Relaxed structures: InGaCuO4

One point defect at a time was put into InGaCuO4: O vacancy (next to 1 Ga); Ga vacancy; In vacancy. The perfect cell has 28 atoms. Its lattice was held, and the atoms relaxed.

A neutral O vacancy (next to 1 Ga) in InGaCuO4 (R3m), 28-atom cell, spin-polarized, relaxed in PBE:
{"group": "R3m", "cell": {"a": 6.853, "c": 24.841}, "sites": [["Cu", "3a", 0, 0, 0.2116], ["Cu", "9b", 0.0122, 0.5061, 0.2193], ["Ga", "3a", 0, 0, 0.8023], ["Ga", "9b", 0.0001, 0.5001, 0.7863], ["In", "3a", 0, 0, 0.9994], ["In", "9b", 0.0125, 0.5062, 0.0032], ["O", "3a", 0, 0, 0.1251], ["O", "3a", 0, 0, 0.2925], ["O", "3a", 0, 0, 0.878], ["O", "9b", 0.0026, 0.5013, 0.7099], ["O", "9b", 0.0199, 0.51, 0.3023], ["O", "9b", 0.1748, 0.3496, 0.1957], ["O", "9b", 0.1819, 0.3638, 0.4434]]}

A neutral Ga vacancy in InGaCuO4 (R3m), 28-atom cell, spin-polarized, relaxed in PBE:
{"group": "R3m", "cell": {"a": 6.853, "c": 24.841}, "sites": [["Cu", "3a", 0, 0, 0.2143], ["Cu", "9b", 0.1713, 0.3426, 0.5442], ["Ga", "9b", 0.1698, 0.3395, 0.1213], ["In", "3a", 0, 0, 0.9943], ["In", "9b", 0.169, 0.338, 0.3321], ["O", "3a", 0, 0, 0.1302], ["O", "3a", 0, 0, 0.2937], ["O", "3a", 0, 0, 0.7006], ["O", "3a", 0, 0, 0.8795], ["O", "9b", 0.0037, 0.5019, 0.7097], ["O", "9b", 0.0038, 0.5019, 0.8712], ["O", "9b", 0.0203, 0.5101, 0.1334], ["O", "9b", 0.1689, 0.3378, 0.6211]]}

A neutral In vacancy in InGaCuO4 (R3m), 28-atom cell, spin-polarized, relaxed in PBE:
{"group": "R3m", "cell": {"a": 6.853, "c": 24.841}, "sites": [["Cu", "3a", 0, 0, 0.2117], ["Cu", "9b", 0.0065, 0.5032, 0.2142], ["Ga", "3a", 0, 0, 0.7897], ["Ga", "9b", 0.1669, 0.3338, 0.1183], ["In", "9b", 0.0025, 0.5013, 0.998], ["O", "3a", 0, 0, 0.1285], ["O", "3a", 0, 0, 0.2887], ["O", "3a", 0, 0, 0.7139], ["O", "3a", 0, 0, 0.8712], ["O", "9b", 0.0022, 0.5011, 0.8671], ["O", "9b", 0.0311, 0.5155, 0.2879], ["O", "9b", 0.1689, 0.3378, 0.4679], ["O", "9b", 0.1842, 0.3685, 0.0455]]}
